Relaxed structures from a DFT study of B on O's site in ZrO2 (Pca21)

They can include metastable forms and reference structures, such as a clean host or a free molecule. Learned potentials proposed many of the starting structures, and made any amorphous part.

A periodic cell (BO127Zr64, charge -3), relaxed in r2SCAN:
192
Lattice="0 10.1442 10.1948 0 10.1442 -10.1948 -10.5722 10.1442 0" pbc="T T T"
O -1.209 10.321 -8.928
O -3.872 15.023 -8.926
O -6.503 15.415 -8.914
O -9.13 20.102 -8.907
O -1.995 13 -8.436
O -7.219 18.101 -8.367
Zr -0.16 8.967 -7.656
Zr -2.799 11.336 -7.654
Zr -5.446 14.033 -7.658
Zr -8.084 16.406 -7.651
O -1.438 10.297 -6.387
O -4.1 15.033 -6.376
O -6.717 15.407 -6.375
O -1.513 15.369 -6.371
O -9.362 20.058 -6.37
O -0.714 7.946 -5.833
O -3.39 12.332 -5.843
O -0.794 12.924 -5.84
O -6.001 13.029 -5.824
O -8.629 17.398 -5.816
O -3.373 17.416 -5.829
O -5.999 18.092 -5.835
O -8.584 22.344 -5.719
Zr -2.484 8.963 -5.111
Zr -5.125 11.325 -5.115
Zr -7.765 14.037 -5.116
Zr -2.474 14.012 -5.108
Zr -10.41 16.402 -5.119
Zr -5.122 16.404 -5.113
Zr -7.77 19.115 -5.113
Zr -10.396 21.477 -5.106
O -9.15 15.028 -3.855
O -1.219 5.259 -3.84
O -3.863 9.957 -3.825
O -1.226 10.323 -3.825
O -6.493 10.368 -3.802
O -3.867 15.029 -3.828
O -6.502 15.405 -3.836
O -1.233 15.373 -3.809
O -9.146 20.066 -3.804
O -3.861 20.096 -3.828
O -6.502 20.477 -3.829
O -9.127 25.172 -3.684
O -1.937 7.948 -3.291
O -4.569 12.341 -3.288
O -7.227 13.039 -3.281
O -1.933 13.018 -3.254
O -9.871 17.403 -3.296
O -4.572 17.404 -3.276
O -7.206 18.094 -3.3
O -1.924 18.095 -3.281
O -9.879 22.461 -3.247
O -7.203 23.158 -3.165
Zr -0.165 3.892 -2.575
Zr -2.808 6.26 -2.56
Zr -5.453 8.967 -2.557
Zr -0.161 8.962 -2.561
Zr -8.09 11.338 -2.556
Zr -2.804 11.327 -2.559
Zr -5.442 14.035 -2.574
Zr -8.091 16.399 -2.589
Zr -2.794 16.391 -2.572
Zr -5.451 19.105 -2.561
Zr -0.144 14.047 -2.548
Zr -8.097 21.467 -2.548
O -1.429 5.249 -1.303
O -4.076 9.964 -1.271
O -6.716 10.34 -1.265
O -1.429 10.341 -1.274
O -9.349 15.037 -1.344
O -4.063 15.027 -1.281
O -6.704 15.414 -1.296
O -1.422 15.415 -1.266
O -9.376 20.105 -1.264
O -4.07 20.1 -1.282
O -6.717 20.464 -1.268
O -9.36 25.178 -1.211
O -0.729 7.954 -0.765
O -5.976 13.018 -0.774
O -8.631 17.425 -0.804
O -3.361 22.486 -0.757
O -0.702 2.887 -0.741
O -3.352 7.265 -0.728
O -5.993 7.957 -0.728
O -8.639 12.342 -0.745
O -3.341 12.335 -0.727
O -0.7 13.036 -0.705
O -3.339 17.405 -0.733
O -5.98 18.094 -0.736
O -0.699 18.11 -0.716
O -8.632 22.475 -0.707
O -5.981 23.184 -0.683
O -8.623 27.55 -0.671
Zr -2.483 3.889 -0.014
Zr -5.123 6.257 -0.008
Zr -7.761 8.978 0.008
Zr -2.473 8.96 -0.007
Zr -10.4 11.347 0.013
Zr -5.125 11.339 -0.001
Zr -7.759 14.045 -0.03
Zr -2.471 14.03 -0.012
Zr -10.396 16.399 -0.045
Zr -5.124 16.398 -0.009
Zr -7.765 19.075 0.036
Zr -2.481 19.108 -0.014
Zr -10.407 21.47 -0.001
Zr -5.124 21.468 -0.007
Zr -7.77 24.178 0.002
Zr -10.406 26.556 0.008
O -9.169 15.041 1.145
O -1.251 5.322 1.241
O -6.486 15.36 1.245
O -3.85 9.96 1.272
O -6.483 10.32 1.275
O -1.201 10.325 1.278
O -3.845 15.036 1.264
O -1.209 15.403 1.274
O -9.125 20.145 1.271
O -3.85 20.105 1.267
O -6.494 20.516 1.279
O -9.14 25.18 1.294
O -7.179 12.982 1.74
O -9.827 17.489 1.673
O -4.584 7.261 1.813
O -1.947 7.969 1.815
O -9.85 12.309 1.828
O -4.55 12.342 1.804
O -1.927 13.031 1.824
O -4.562 17.4 1.818
O -7.18 18.143 1.811
O -1.929 18.091 1.807
O -9.863 22.497 1.821
O -4.601 22.47 1.826
O -7.237 23.199 1.842
O -9.867 27.545 1.844
Zr -0.142 3.945 2.533
Zr -2.796 6.249 2.535
Zr -5.44 8.959 2.539
Zr -2.794 11.326 2.535
Zr -5.443 14.043 2.536
Zr -0.152 14.04 2.537
Zr -2.793 16.395 2.531
Zr -5.467 19.094 2.536
Zr -8.088 21.483 2.539
Zr -0.138 8.926 2.554
Zr -8.094 11.371 2.579
Zr -8.152 16.3 2.612
O -4.063 9.959 3.814
O -6.695 10.306 3.814
O -1.429 10.359 3.83
O -4.008 15.003 3.813
O -1.407 15.412 3.814
O -6.55 15.477 3.818
O -4.067 20.099 3.827
O -9.37 20.163 3.812
O -6.711 20.499 3.825
O -9.351 25.177 3.816
B -9.298 14.959 3.856
O -0.751 7.953 4.312
O -5.992 12.996 4.303
O -8.694 17.574 4.301
O -3.342 12.328 4.369
O -0.703 13.043 4.367
O -3.34 17.401 4.356
O -5.963 18.142 4.405
O -8.643 22.498 4.371
Zr -2.459 8.951 5.074
Zr -5.125 11.329 5.077
Zr -2.478 14.036 5.076
Zr -7.757 14.079 5.084
Zr -10.362 16.351 5.085
Zr -5.105 16.398 5.076
Zr -7.765 19.124 5.088
Zr -10.418 21.481 5.085
O -1.214 10.332 6.369
O -3.856 15.033 6.366
O -6.488 15.425 6.394
O -9.147 20.119 6.372
O -4.577 12.342 6.898
O -1.935 13.018 6.904
O -4.571 17.418 6.934
O -7.213 18.119 6.923
O -9.863 22.485 6.913
O -9.824 17.435 6.99
Zr -0.154 8.964 7.643
Zr -2.811 11.324 7.627
Zr -5.46 14.028 7.649
Zr -8.084 16.417 7.671
O -1.434 10.339 8.919
O -4.072 15.041 8.917
O -6.707 15.404 8.944
O -9.352 20.108 8.931

A periodic cell (BO127Zr64, charge -1), relaxed in r2SCAN:
192
Lattice="0 10.1442 10.1948 0 10.1442 -10.1948 -10.5722 10.1442 0" pbc="T T T"
O -1.205 10.329 -8.907
O -3.854 15.037 -8.911
O -6.502 15.404 -8.916
O -9.136 20.119 -8.894
O -1.909 13.039 -8.363
O -7.224 18.101 -8.367
Zr -2.778 11.369 -7.657
Zr -5.453 14.033 -7.651
Zr -0.155 8.971 -7.633
Zr -8.092 16.402 -7.646
O -1.426 10.344 -6.364
O -4.118 15.03 -6.359
O -6.729 15.394 -6.37
O -9.357 20.119 -6.354
O -1.549 15.388 -6.285
O -0.715 7.955 -5.82
O -3.371 12.309 -5.825
O -6.011 12.996 -5.836
O -8.646 17.409 -5.824
O -3.367 17.421 -5.819
O -6.005 18.095 -5.837
O -8.651 22.524 -5.808
O -0.707 13.054 -5.74
Zr -2.485 8.96 -5.108
Zr -5.149 11.29 -5.109
Zr -7.776 14.012 -5.113
Zr -2.53 13.981 -5.069
Zr -10.413 16.394 -5.103
Zr -5.14 16.403 -5.103
Zr -7.77 19.112 -5.108
Zr -10.415 21.487 -5.085
O -6.547 10.259 -3.857
O -1.217 5.251 -3.809
O -3.885 9.929 -3.823
O -1.231 10.311 -3.827
O -9.153 15.011 -3.838
O -3.901 15.015 -3.812
O -6.519 15.38 -3.843
O -9.143 20.091 -3.818
O -3.863 20.087 -3.814
O -6.505 20.473 -3.821
O -1.321 15.32 -3.716
O -9.191 25.129 -3.715
O -1.884 18.015 -3.37
O -1.946 7.937 -3.284
O -4.597 12.304 -3.291
O -7.227 12.994 -3.291
O -9.865 17.398 -3.284
O -4.582 17.398 -3.26
O -7.21 18.088 -3.295
O -1.952 12.978 -3.24
O -9.889 22.427 -3.221
O -7.228 23.166 -3.222
Zr -0.161 3.871 -2.562
Zr -5.464 8.925 -2.558
Zr -0.167 8.951 -2.562
Zr -8.109 11.293 -2.573
Zr -2.821 11.294 -2.553
Zr -5.458 14.014 -2.573
Zr -8.09 16.389 -2.579
Zr -2.808 6.236 -2.545
Zr -0.155 13.998 -2.518
Zr -2.831 16.381 -2.536
Zr -5.456 19.107 -2.55
Zr -8.088 21.469 -2.545
O -1.427 5.246 -1.252
O -4.083 9.936 -1.276
O -6.723 10.315 -1.291
O -1.428 10.323 -1.28
O -9.351 15.024 -1.313
O -4.067 15.011 -1.274
O -6.704 15.39 -1.31
O -9.365 20.086 -1.268
O -4.076 20.105 -1.267
O -6.718 20.467 -1.266
O -1.434 15.407 -1.228
O -9.372 25.164 -1.212
O -0.721 7.94 -0.757
O -8.631 12.325 -0.753
O -5.982 13.001 -0.759
O -8.607 17.395 -0.765
O -0.698 2.877 -0.743
O -3.36 7.258 -0.731
O -6.003 7.946 -0.726
O -3.345 12.316 -0.723
O -0.704 13.028 -0.682
O -3.345 17.419 -0.738
O -5.991 18.096 -0.726
O -0.723 18.106 -0.709
O -8.636 22.475 -0.711
O -3.34 22.492 -0.716
O -5.993 23.178 -0.7
O -8.636 27.541 -0.685
Zr -7.755 14.008 -0.052
Zr -5.126 6.248 -0.007
Zr -2.484 8.95 -0.015
Zr -7.777 8.961 0.004
Zr -5.125 11.311 -0.013
Zr -2.476 14.016 0.007
Zr -10.403 16.39 -0.023
Zr -5.099 16.404 -0.032
Zr -7.778 19.098 0.002
Zr -2.481 19.117 0.013
Zr -10.401 21.466 -0.005
Zr -5.116 21.483 -0.005
Zr -7.775 24.177 0.008
Zr -10.418 26.551 0.015
Zr -2.439 3.876 0.055
Zr -10.395 11.386 0.068
O -9.115 15.017 1.194
O -6.451 15.363 1.198
O -1.183 5.326 1.339
O -3.858 9.944 1.271
O -6.498 10.329 1.269
O -1.217 10.332 1.258
O -3.838 15.039 1.271
O -1.208 15.4 1.302
O -3.847 20.119 1.282
O -9.129 20.157 1.263
O -6.481 20.52 1.277
O -9.144 25.176 1.302
O -9.776 17.516 1.666
O -4.581 7.264 1.82
O -1.937 7.959 1.811
O -4.556 12.322 1.804
O -9.827 12.393 1.849
O -7.181 13.03 1.791
O -1.935 13.03 1.846
O -4.575 17.402 1.811
O -1.933 18.103 1.832
O -7.203 18.204 1.832
O -9.866 22.473 1.844
O -4.569 22.494 1.823
O -7.234 23.177 1.84
O -9.868 27.558 1.841
Zr -7.988 16.357 2.355
Zr -2.808 6.256 2.55
Zr -0.149 8.949 2.488
Zr -5.454 8.962 2.536
Zr -2.803 11.324 2.533
Zr -5.413 14.028 2.527
Zr -2.789 16.396 2.545
Zr -5.436 19.119 2.529
Zr -8.105 11.38 2.556
Zr -0.151 14.024 2.556
Zr -8.072 21.461 2.551
Zr -0.013 4.111 2.763
O -4.07 9.959 3.819
O -6.713 10.335 3.828
O -1.411 10.366 3.815
O -4.006 14.995 3.819
O -6.576 15.418 3.76
O -1.407 15.409 3.84
O -9.324 19.997 3.826
O -4.075 20.087 3.833
O -6.721 20.432 3.831
O -9.35 25.163 3.833
B -9.24 15.62 3.959
O -0.732 8.006 4.301
O -5.986 13.011 4.341
O -3.347 12.319 4.379
O -0.692 13.021 4.395
O -8.687 16.976 4.448
O -3.365 17.404 4.361
O -6.037 18.059 4.366
O -8.645 22.435 4.376
Zr -2.494 8.992 5.069
Zr -5.131 11.33 5.09
Zr -2.465 14.017 5.09
Zr -7.729 14.085 5.081
Zr -5.098 16.361 5.07
Zr -7.768 18.991 5.086
Zr -10.402 21.431 5.076
Zr -0.136 6.366 5.297
O -1.237 10.324 6.375
O -3.861 15.011 6.371
O -6.502 15.395 6.366
O -9.164 20.055 6.37
O -4.588 12.326 6.93
O -1.942 13.02 6.925
O -4.586 17.383 6.923
O -7.238 18.058 6.907
O -9.873 22.45 6.906
O -9.87 17.433 7.038
Zr -2.813 11.332 7.65
Zr -0.178 8.999 7.684
Zr -5.456 14.026 7.655
Zr -8.127 16.359 7.653
O -1.447 10.332 8.934
O -4.079 15.03 8.927
O -6.722 15.395 8.927
O -9.367 20.114 8.948

A periodic cell (BO127Zr64, charge +1), relaxed in r2SCAN:
192
Lattice="0 10.1442 10.1948 0 10.1442 -10.1948 -10.5722 10.1442 0" pbc="T T T"
O -1.215 10.336 -8.916
O -3.864 15.022 -8.909
O -6.51 15.405 -8.92
O -9.138 20.109 -8.911
O -7.224 18.098 -8.375
O -1.899 13.051 -8.296
Zr -0.146 8.95 -7.666
Zr -2.789 11.332 -7.655
Zr -5.456 14.035 -7.656
Zr -8.096 16.392 -7.67
O -1.363 10.406 -6.355
O -4.118 15.04 -6.358
O -6.731 15.39 -6.371
O -1.535 15.407 -6.372
O -9.331 20.021 -6.373
O -0.712 7.956 -5.831
O -3.255 12.344 -5.807
O -5.978 13.016 -5.819
O -8.635 17.381 -5.82
O -3.361 17.414 -5.812
O -5.997 18.081 -5.837
O -8.474 22.22 -5.659
O -0.273 13.333 -5.591
Zr -2.457 8.972 -5.11
Zr -5.118 11.327 -5.095
Zr -7.769 14.027 -5.1
Zr -2.546 14.09 -5.081
Zr -10.41 16.392 -5.103
Zr -5.148 16.406 -5.099
Zr -7.751 19.084 -5.116
Zr -10.328 21.405 -5.067
O -9.336 24.994 -4.184
O -1.213 5.25 -3.816
O -3.859 9.945 -3.825
O -6.507 10.314 -3.84
O -1.209 10.312 -3.819
O -9.149 15.011 -3.808
O -3.886 15.023 -3.812
O -6.512 15.394 -3.813
O -1.3 15.396 -3.783
O -9.161 20.056 -3.822
O -3.852 20.086 -3.809
O -6.501 20.462 -3.818
O -1.937 7.947 -3.285
O -4.585 12.326 -3.278
O -7.222 13.013 -3.271
O -1.945 12.995 -3.311
O -9.87 17.383 -3.263
O -4.575 17.406 -3.261
O -7.215 18.085 -3.271
O -1.878 18.051 -3.346
O -9.874 22.406 -3.193
O -7.211 23.169 -3.156
Zr -2.798 6.249 -2.555
Zr -0.166 8.944 -2.551
Zr -5.445 8.956 -2.555
Zr -2.808 11.306 -2.56
Zr -0.227 13.967 -2.566
Zr -0.156 3.888 -2.533
Zr -8.097 11.321 -2.548
Zr -5.466 14.022 -2.539
Zr -8.092 16.395 -2.546
Zr -2.823 16.411 -2.538
Zr -5.447 19.101 -2.538
Zr -8.088 21.44 -2.541
O -9.333 25.151 -1.423
O -1.423 5.255 -1.27
O -4.07 9.959 -1.281
O -6.713 10.329 -1.281
O -1.423 10.325 -1.28
O -4.078 15.033 -1.267
O -6.72 15.398 -1.262
O -1.428 15.388 -1.267
O -9.343 20.082 -1.269
O -4.061 20.105 -1.265
O -6.701 20.477 -1.258
O -9.354 15.024 -1.216
O -0.697 2.891 -0.679
O -3.353 7.264 -0.734
O -5.987 7.964 -0.722
O -0.712 7.953 -0.726
O -8.632 12.336 -0.702
O -3.352 12.341 -0.749
O -6.009 13.035 -0.709
O -0.711 13.027 -0.727
O -8.631 17.408 -0.72
O -3.349 17.416 -0.725
O -5.997 18.101 -0.716
O -0.709 18.088 -0.722
O -8.616 22.455 -0.695
O -3.329 22.475 -0.7
O -5.954 23.191 -0.677
O -8.606 27.522 -0.741
Zr -10.398 26.52 -0.056
Zr -2.472 3.898 0.014
Zr -5.127 6.258 -0.008
Zr -7.767 8.955 -0.006
Zr -2.492 8.963 -0.012
Zr -10.391 11.34 0.031
Zr -5.122 11.329 -0.014
Zr -7.765 14.036 0.031
Zr -2.491 14.036 0.003
Zr -10.405 16.433 0.01
Zr -5.131 16.402 0
Zr -7.767 19.107 0
Zr -2.477 19.109 0.005
Zr -10.395 21.474 -0.015
Zr -5.111 21.468 0.014
Zr -7.751 24.167 -0.026
O -9.152 25.165 1.216
O -1.225 5.303 1.268
O -3.868 9.961 1.266
O -6.504 10.333 1.266
O -1.226 10.355 1.254
O -3.854 15.044 1.278
O -6.5 15.409 1.279
O -1.209 15.421 1.27
O -9.14 20.115 1.273
O -3.857 20.099 1.281
O -6.493 20.462 1.287
O -9.139 15.05 1.405
O -4.592 7.257 1.813
O -1.944 7.975 1.807
O -4.552 12.35 1.784
O -7.211 13.021 1.846
O -1.934 13.046 1.827
O -9.853 17.435 1.825
O -4.58 17.408 1.826
O -7.225 18.091 1.84
O -1.944 18.119 1.845
O -9.868 22.473 1.833
O -4.559 22.474 1.847
O -7.22 23.17 1.823
O -9.859 27.548 1.787
O -9.852 12.339 1.909
Zr -0.143 3.968 2.519
Zr -2.831 6.28 2.537
Zr -5.449 8.963 2.524
Zr -0.17 8.999 2.506
Zr -2.797 11.342 2.529
Zr -5.423 14.041 2.512
Zr -0.161 14.037 2.535
Zr -8.083 21.475 2.549
Zr -8.066 11.313 2.571
Zr -8.074 16.447 2.614
Zr -2.796 16.409 2.553
Zr -5.432 19.108 2.553
O -4.038 9.938 3.812
O -6.661 10.278 3.807
O -1.406 10.385 3.808
O -4.065 15.026 3.828
O -6.715 15.357 3.834
O -1.427 15.406 3.829
O -9.34 20.079 3.827
O -4.045 20.115 3.827
O -6.703 20.459 3.829
O -9.355 25.168 3.808
O -0.751 8.042 4.294
O -5.89 12.937 4.289
O -3.312 12.306 4.385
O -0.686 13.043 4.387
O -8.7 17.312 4.421
O -3.368 17.421 4.377
O -6.039 18.06 4.355
O -8.627 22.463 4.383
B -9.737 14.399 4.639
Zr -2.485 8.992 5.067
Zr -5.084 11.267 5.096
Zr -7.552 13.866 5.11
Zr -2.47 14.02 5.098
Zr -5.118 16.39 5.099
Zr -7.777 19.09 5.083
Zr -10.409 21.473 5.091
Zr -0.042 6.393 5.172
O -1.221 10.327 6.373
O -3.862 15.02 6.378
O -6.522 15.4 6.394
O -9.152 20.073 6.383
O -4.571 12.327 6.924
O -1.926 13.029 6.945
O -4.589 17.393 6.925
O -7.228 18.098 6.924
O -9.869 22.463 6.941
O -9.857 17.355 7.001
Zr -8.071 16.402 7.616
Zr -0.16 8.972 7.659
Zr -2.797 11.331 7.653
Zr -5.417 14.028 7.675
O -1.413 10.323 8.924
O -4.05 15.027 8.936
O -6.698 15.416 8.924
O -9.353 20.1 8.94

A periodic cell (BO127Zr64, charge +3), relaxed in r2SCAN:
192
Lattice="0 10.1442 10.1948 0 10.1442 -10.1948 -10.5722 10.1442 0" pbc="T T T"
O -1.212 10.334 -8.905
O -3.879 15.034 -8.905
O -6.519 15.414 -8.898
O -9.148 20.116 -8.899
O -7.209 18.114 -8.386
O -1.953 13.045 -8.34
Zr -8.106 16.401 -7.678
Zr -0.159 8.949 -7.637
Zr -2.809 11.325 -7.65
Zr -5.456 14.036 -7.648
O -4.083 15.047 -6.362
O -6.724 15.419 -6.364
O -1.413 10.375 -6.332
O -9.335 20.19 -6.35
O -8.654 17.431 -5.85
O -0.702 7.986 -5.801
O -3.288 12.353 -5.809
O -5.985 13.038 -5.816
O -3.35 17.404 -5.817
O -5.99 18.123 -5.825
O -8.822 22.763 -5.756
O -0.54 13.138 -5.694
B -9.809 23.936 -5.603
Zr -2.492 8.955 -5.095
Zr -5.122 11.348 -5.103
Zr -7.773 14.034 -5.106
Zr -2.537 14.088 -5.088
Zr -10.414 16.394 -5.107
Zr -5.144 16.41 -5.096
Zr -7.754 19.09 -5.105
Zr -10.447 21.334 -5.004
O -9.479 24.679 -4.368
O -6.52 10.34 -3.854
O -1.214 5.251 -3.823
O -3.865 9.965 -3.819
O -1.241 10.283 -3.788
O -9.153 15.021 -3.82
O -3.884 15.027 -3.818
O -6.511 15.402 -3.815
O -1.269 15.403 -3.799
O -9.163 20.065 -3.825
O -3.848 20.086 -3.811
O -6.509 20.469 -3.808
O -1.938 7.937 -3.277
O -4.591 12.329 -3.265
O -7.231 13.024 -3.269
O -1.947 13 -3.301
O -9.87 17.384 -3.26
O -4.565 17.409 -3.269
O -7.218 18.087 -3.282
O -1.871 18.052 -3.316
O -9.912 22.361 -3.17
O -7.173 23.157 -3.211
Zr -5.441 8.997 -2.588
Zr -8.099 11.32 -2.565
Zr -8.089 16.391 -2.551
Zr -0.16 3.886 -2.548
Zr -2.8 6.256 -2.55
Zr -0.175 8.914 -2.519
Zr -2.821 11.324 -2.54
Zr -5.468 14.031 -2.545
Zr -0.211 13.98 -2.546
Zr -2.814 16.398 -2.543
Zr -5.446 19.097 -2.538
Zr -8.107 21.436 -2.524
O -9.3 25.206 -1.459
O -1.423 5.257 -1.284
O -4.09 9.948 -1.261
O -6.691 10.326 -1.277
O -1.438 10.324 -1.26
O -4.074 15.027 -1.27
O -6.721 15.4 -1.265
O -1.428 15.376 -1.267
O -9.348 20.079 -1.268
O -4.051 20.092 -1.265
O -6.706 20.473 -1.263
O -9.352 15.016 -1.236
O -6.153 7.818 -0.905
O -0.706 2.895 -0.684
O -3.397 7.287 -0.732
O -0.735 7.948 -0.713
O -8.629 12.312 -0.711
O -3.359 12.332 -0.73
O -6.01 13.04 -0.706
O -0.71 13.033 -0.708
O -8.643 17.407 -0.719
O -3.346 17.403 -0.72
O -6.002 18.098 -0.725
O -0.712 18.067 -0.744
O -8.63 22.461 -0.714
O -3.345 22.481 -0.731
O -5.965 23.156 -0.677
O -8.674 27.578 -0.609
Zr -2.495 3.898 -0.012
Zr -5.123 6.257 0.018
Zr -7.761 9.031 0.026
Zr -2.509 8.972 0.011
Zr -10.413 11.321 -0.012
Zr -5.12 11.349 -0.005
Zr -7.772 14.026 0.005
Zr -2.498 14.031 0.008
Zr -10.405 16.423 -0.012
Zr -5.125 16.405 -0.011
Zr -7.772 19.115 -0.011
Zr -2.468 19.098 0.002
Zr -5.109 21.448 0.01
Zr -10.417 21.465 -0.006
Zr -7.764 24.142 0.005
Zr -10.442 26.501 -0.034
O -1.262 5.318 1.237
O -9.17 25.166 1.211
O -3.883 9.974 1.286
O -1.233 10.349 1.274
O -6.529 10.359 1.278
O -3.872 15.031 1.281
O -6.508 15.414 1.276
O -1.233 15.411 1.276
O -9.155 20.105 1.273
O -3.856 20.094 1.281
O -6.503 20.47 1.277
O -9.156 15.041 1.367
O -4.585 7.296 1.8
O -1.946 7.976 1.838
O -9.863 12.346 1.821
O -4.577 12.351 1.815
O -7.222 13.04 1.847
O -1.947 13.038 1.835
O -9.856 17.416 1.828
O -4.581 17.409 1.82
O -7.224 18.113 1.82
O -1.934 18.113 1.845
O -9.871 22.475 1.826
O -4.576 22.467 1.845
O -7.227 23.176 1.836
O -9.889 27.542 1.829
Zr -0.207 3.931 2.399
Zr -2.823 6.276 2.546
Zr -0.172 8.983 2.519
Zr -8.103 11.351 2.52
Zr -0.169 14.027 2.545
Zr -5.429 14.054 2.514
Zr -2.807 16.401 2.541
Zr -8.054 16.456 2.52
Zr -5.429 19.119 2.539
Zr -8.095 21.472 2.547
Zr -5.459 8.978 2.553
Zr -2.807 11.342 2.553
O -1.418 5.263 3.811
O -4.063 9.945 3.833
O -1.422 10.343 3.826
O -6.736 10.378 3.838
O -4.079 15.029 3.839
O -6.712 15.393 3.838
O -1.431 15.412 3.829
O -9.348 20.067 3.824
O -4.063 20.113 3.831
O -6.709 20.469 3.817
O -9.353 25.179 3.804
O -5.976 12.963 4.35
O -6.03 18.075 4.332
O -0.706 7.984 4.361
O -3.354 12.326 4.387
O -0.706 13.028 4.379
O -8.674 17.239 4.375
O -3.361 17.413 4.365
O -8.637 22.462 4.381
Zr -7.778 19.091 5.048
Zr -2.478 8.967 5.087
Zr -5.086 11.269 5.119
Zr -2.475 14.03 5.102
Zr -5.096 16.438 5.104
Zr -10.498 16.463 5.121
Zr -10.412 21.465 5.098
Zr -7.43 14.028 5.224
O -1.208 10.306 6.381
O -3.859 15.024 6.396
O -9.152 20.057 6.372
O -6.498 15.423 6.452
O -7.201 18.138 6.834
O -4.563 12.319 6.929
O -1.924 13.02 6.935
O -4.568 17.43 6.891
O -9.869 22.453 6.94
O -9.775 17.268 6.952
Zr -0.146 8.917 7.634
Zr -2.781 11.315 7.651
Zr -5.374 13.998 7.73
Zr -7.909 16.62 7.908
O -1.395 10.307 8.918
O -9.339 20.071 8.93
O -4.047 15.04 8.955
O -6.666 15.346 8.981
